Relaxed structures: TaNbO5

Biaxial strain was applied to TaNbO5 in the (001) plane. Positive strain is tensile. Indices refer to the conventional cell of the ordered crystal (P21/m). The atoms and the rest of the lattice relaxed, so that the only stress is the imposed one.

TaNbO5 (P21/m), -1.5% biaxial strain in the (001) plane, relaxed in PBEsol (VASP):
{"group": "P2_1/m", "cell": {"a": 3.841, "b": 3.774, "c": 13.12, "beta": 90.25}, "sites": [["Nb", "2e", 0.0395, 0.75, 0.8953], ["O", "2e", 0.0004, 0.75, 0.0643], ["O", "2e", 0.0009, 0.25, 0.5633], ["O", "2e", 0.0045, 0.75, 0.7509], ["O", "2e", 0.488, 0.25, 0.0996], ["O", "2e", 0.4985, 0.25, 0.3973], ["Ta", "2e", 0.0014, 0.75, 0.6057]]}

TaNbO5 (P21/m), -3% biaxial strain in the (001) plane, relaxed in PBEsol (VASP):
{"group": "P2_1/m", "cell": {"a": 3.783, "b": 3.717, "c": 13.283, "beta": 90.1}, "sites": [["Nb", "2e", 0.0129, 0.75, 0.8933], ["O", "2e", 0.0004, 0.25, 0.562], ["O", "2e", 0.0017, 0.75, 0.7504], ["O", "2e", 0.0018, 0.75, 0.0638], ["O", "2e", 0.496, 0.25, 0.0974], ["O", "2e", 0.4994, 0.25, 0.3979], ["Ta", "2e", 0.0007, 0.75, 0.6068]]}

TaNbO5 (P21/m), -4.5% biaxial strain in the (001) plane, relaxed in PBEsol (VASP):
{"group": "P2_1/m", "cell": {"a": 3.724, "b": 3.659, "c": 13.456, "beta": 90.03}, "sites": [["Nb", "2e", 0.0001, 0.75, 0.8913], ["O", "2e", 0, 0.25, 0.5623], ["O", "2e", 0, 0.75, 0.7501], ["O", "2e", 0.0001, 0.75, 0.0643], ["O", "2e", 0.4999, 0.25, 0.0927], ["O", "2e", 0.5, 0.25, 0.4045], ["Ta", "2e", 0, 0.75, 0.6083]]}

TaNbO5 (P21/m), -4.5% biaxial strain in the (001) plane, other dimensions held, relaxed in PBEsol (VASP):
{"group": "P2_1/m", "cell": {"a": 3.724, "b": 3.659, "c": 12.958, "beta": 90.1}, "sites": [["Nb", "2e", 0.0167, 0.75, 0.8943], ["O", "2e", 0.0004, 0.25, 0.5631], ["O", "2e", 0.0021, 0.75, 0.7507], ["O", "2e", 0.004, 0.75, 0.0647], ["O", "2e", 0.4926, 0.25, 0.0905], ["O", "2e", 0.4994, 0.25, 0.4056], ["Ta", "2e", 0.0007, 0.75, 0.6063]]}
